Relaxed structures: MgCd2HgTe4

In MgCd2HgTe4, every Te atom was replaced by S or Se. Each began in the structure of MgCd2HgTe4, and the atoms and the lattice relaxed within its symmetry.

MgCd2HgTe4 (Cm), relaxed in r2SCAN (VASP):
{"group": "Cm", "cell": {"a": 17.127, "b": 4.627, "c": 7.979, "beta": 117.75}, "sites": [["Cd", "2a", 0.0012, 0, 0.3351], ["Cd", "2a", 0.4998, 0, 0.8307], ["Hg", "2a", 0.2502, 0, 0.9175], ["Mg", "2a", 0.2499, 0.5, 0.4185], ["Te", "2a", 0.1871, 0.5, 0.0249], ["Te", "2a", 0.1889, 0, 0.5176], ["Te", "2a", 0.4348, 0.5, 0.601], ["Te", "2a", 0.4381, 0, 0.1048]]}

MgCd2HgS4 (Cm), relaxed in r2SCAN (VASP):
{"group": "Cm", "cell": {"a": 15.232, "b": 4.143, "c": 7.139, "beta": 117.87}, "sites": [["Cd", "2a", 0.003, 0, 0.668], ["Cd", "2a", 0.4973, 0, 0.1676], ["Hg", "2a", 0.2495, 0, 0.5816], ["Mg", "2a", 0.2492, 0.5, 0.0811], ["S", "2a", 0.1865, 0.5, 0.3424], ["S", "2a", 0.1927, 0, 0.8702], ["S", "2a", 0.4317, 0.5, 0.2671], ["S", "2a", 0.44, 0, 0.772]]}

MgCd2HgSe4 (Cm), relaxed in r2SCAN (VASP):
{"group": "Cm", "cell": {"a": 15.945, "b": 4.326, "c": 7.453, "beta": 117.83}, "sites": [["Cd", "2a", 0.0026, 0, 0.6679], ["Cd", "2a", 0.4981, 0, 0.1682], ["Hg", "2a", 0.2497, 0, 0.5819], ["Mg", "2a", 0.2495, 0.5, 0.0809], ["Se", "2a", 0.1865, 0.5, 0.3439], ["Se", "2a", 0.1915, 0, 0.8676], ["Se", "2a", 0.4326, 0.5, 0.2676], ["Se", "2a", 0.4395, 0, 0.772]]}
